Relaxed structures: Ti4InSbN2

Films of Ti4InSbN2 with (11-20) faces were cut to different thicknesses. Each has the bulk's composition, and bare surfaces. Indices refer to the conventional cell of the ordered crystal (P-6m2). The in-plane lattice was held at the bulk's, and all atoms relaxed.

The (11-20) surface of Ti4InSbN2 (P-6m2), 4.7 Å film, relaxed in r2SCAN:
24
Lattice="13.2278 0 0 0 5.5159 0 0 0 16.154" pbc="T T F"
Sb 6.614 1.297 5.95
In 0 2.466 6.484
Ti 4.389 2.878 6.559
Ti 8.839 2.878 6.559
N 3.501 4.629 6.648
N 9.727 4.629 6.648
Ti 2.46 0.757 6.716
Ti 10.768 0.757 6.716
Ti 4.725 0.059 8.077
Ti 8.503 0.059 8.077
N 3.517 1.851 8.077
N 9.711 1.851 8.077
Sb 6.614 3.592 8.077
Ti 2.368 3.707 8.077
Ti 10.859 3.707 8.077
In 0 5.265 8.077
Ti 2.46 0.757 9.438
Ti 10.768 0.757 9.438
N 3.501 4.629 9.506
N 9.727 4.629 9.506
Ti 4.389 2.878 9.595
Ti 8.839 2.878 9.595
In 0 2.466 9.67
Sb 6.614 1.297 10.204

The (11-20) surface of Ti4InSbN2 (P-6m2), 4.7 Å film, relaxed in PBEsol:
24
Lattice="13.1705 0 0 0 5.4631 0 0 0 16.154" pbc="T T F"
Sb 6.585 1.229 6.032
In 0 2.46 6.496
Ti 4.381 2.855 6.585
Ti 8.789 2.855 6.585
N 3.469 4.581 6.644
N 9.702 4.581 6.644
Ti 2.437 0.752 6.724
Ti 10.733 0.752 6.724
Ti 4.682 0.077 8.077
Ti 8.488 0.077 8.077
N 3.479 1.839 8.077
N 9.691 1.839 8.077
Sb 6.585 3.572 8.077
Ti 2.355 3.664 8.077
Ti 10.815 3.664 8.077
In 0 5.229 8.077
Ti 2.437 0.752 9.43
Ti 10.733 0.752 9.43
N 3.469 4.581 9.51
N 9.702 4.581 9.51
Ti 4.381 2.855 9.569
Ti 8.789 2.855 9.569
In 0 2.46 9.658
Sb 6.585 1.229 10.122

The (11-20) surface of Ti4InSbN2 (P-6m2), 6.3 Å film, relaxed in r2SCAN:
32
Lattice="13.2278 0 0 0 5.5159 0 0 0 17.731" pbc="T T F"
Sb 6.614 1.328 5.993
Ti 4.307 2.87 6.525
Ti 8.921 2.87 6.525
In 0 2.506 6.568
Ti 2.425 0.775 6.687
Ti 10.802 0.775 6.687
N 3.397 4.599 6.671
N 9.83 4.599 6.671
Sb 6.614 3.655 7.878
In 0 5.324 7.989
Ti 4.581 0.034 8.075
Ti 8.647 0.034 8.075
N 3.476 1.869 8.075
N 9.752 1.869 8.075
Ti 2.364 3.671 8.161
Ti 10.863 3.671 8.161
Ti 2.364 0.913 9.57
Ti 10.863 0.913 9.57
In 0 2.566 9.742
Ti 4.581 2.792 9.656
Ti 8.647 2.792 9.656
N 3.476 4.627 9.656
N 9.752 4.627 9.656
Sb 6.614 0.897 9.853
Ti 2.425 3.533 11.044
Ti 10.802 3.533 11.044
N 3.397 1.841 11.06
N 9.83 1.841 11.06
Ti 4.307 0.112 11.206
Ti 8.921 0.112 11.206
In 0 5.264 11.163
Sb 6.614 4.086 11.739

The (11-20) surface of Ti4InSbN2 (P-6m2), 6.3 Å film, relaxed in PBEsol:
32
Lattice="13.1705 0 0 0 5.4631 0 0 0 17.731" pbc="T T F"
Sb 6.585 1.243 6.097
In 0 2.504 6.575
Ti 4.307 2.846 6.567
Ti 8.863 2.846 6.567
Ti 2.402 0.765 6.706
Ti 10.768 0.765 6.706
N 3.377 4.556 6.678
N 9.793 4.556 6.678
Sb 6.585 3.639 7.9
In 0 5.282 7.997
Ti 4.546 0.046 8.085
Ti 8.624 0.046 8.085
N 3.443 1.852 8.083
N 9.727 1.852 8.083
Ti 2.348 3.633 8.164
Ti 10.822 3.633 8.164
Ti 2.348 0.901 9.568
Ti 10.822 0.901 9.568
Ti 4.546 2.778 9.646
Ti 8.624 2.778 9.646
N 3.443 4.584 9.648
N 9.727 4.584 9.648
In 0 2.551 9.734
Sb 6.585 0.908 9.831
Ti 2.402 3.496 11.025
Ti 10.768 3.496 11.025
N 3.377 1.824 11.053
N 9.793 1.824 11.053
Ti 4.307 0.114 11.164
Ti 8.863 0.114 11.164
In 0 5.235 11.156
Sb 6.585 3.974 11.634

The (11-20) surface of Ti4InSbN2 (P-6m2), 7.9 Å film, relaxed in r2SCAN:
40
Lattice="13.2278 0 0 0 5.5159 0 0 0 19.3081" pbc="T T F"
Sb 6.614 1.364 5.907
In 0 2.568 6.501
Ti 4.29 2.854 6.528
Ti 8.938 2.854 6.528
Ti 2.382 0.784 6.703
Ti 10.846 0.784 6.703
N 3.377 4.597 6.682
N 9.851 4.597 6.682
Sb 6.614 3.674 7.829
Ti 4.565 0.039 8.028
Ti 8.662 0.039 8.028
In 0 5.356 8.036
N 3.441 1.847 8.098
N 9.787 1.847 8.098
Ti 2.346 3.656 8.151
Ti 10.882 3.656 8.151
Ti 2.423 0.911 9.654
Sb 6.614 0.911 9.654
Ti 10.804 0.911 9.654
In 0 2.633 9.654
Ti 4.532 2.749 9.654
Ti 8.696 2.749 9.654
N 3.498 4.615 9.654
N 9.73 4.615 9.654
N 3.441 1.847 11.21
N 9.787 1.847 11.21
Ti 2.346 3.656 11.157
Ti 10.882 3.656 11.157
Ti 4.565 0.039 11.28
Ti 8.662 0.039 11.28
In 0 5.356 11.272
Sb 6.614 3.674 11.479
Ti 2.382 0.784 12.605
Ti 10.846 0.784 12.605
N 3.377 4.597 12.626
N 9.851 4.597 12.626
In 0 2.568 12.807
Ti 4.29 2.854 12.78
Ti 8.938 2.854 12.78
Sb 6.614 1.364 13.401

The (11-20) surface of Ti4InSbN2 (P-6m2), 7.9 Å film, relaxed in PBEsol:
40
Lattice="13.1705 0 0 0 5.4631 0 0 0 19.3081" pbc="T T F"
Sb 6.585 1.277 6.012
In 0 2.564 6.516
Ti 4.292 2.831 6.576
Ti 8.879 2.831 6.576
Ti 2.363 0.771 6.726
Ti 10.808 0.771 6.726
N 3.359 4.554 6.692
N 9.811 4.554 6.692
Sb 6.585 3.649 7.864
In 0 5.313 8.047
Ti 4.534 0.046 8.054
Ti 8.636 0.046 8.054
N 3.413 1.829 8.111
N 9.758 1.829 8.111
Ti 2.333 3.621 8.16
Ti 10.838 3.621 8.16
Ti 2.4 0.9 9.654
Sb 6.585 0.918 9.654
Ti 10.771 0.9 9.654
In 0 2.614 9.654
Ti 4.495 2.733 9.654
Ti 8.676 2.733 9.654
N 3.461 4.573 9.654
N 9.709 4.573 9.654
Ti 2.333 3.621 11.148
Ti 10.838 3.621 11.148
N 3.413 1.829 11.198
N 9.758 1.829 11.198
Ti 4.534 0.046 11.254
Ti 8.636 0.046 11.254
In 0 5.313 11.262
Sb 6.585 3.649 11.444
Ti 2.363 0.771 12.582
Ti 10.808 0.771 12.582
N 3.359 4.554 12.616
N 9.811 4.554 12.616
Ti 4.292 2.831 12.732
Ti 8.879 2.831 12.732
In 0 2.564 12.792
Sb 6.585 1.277 13.296
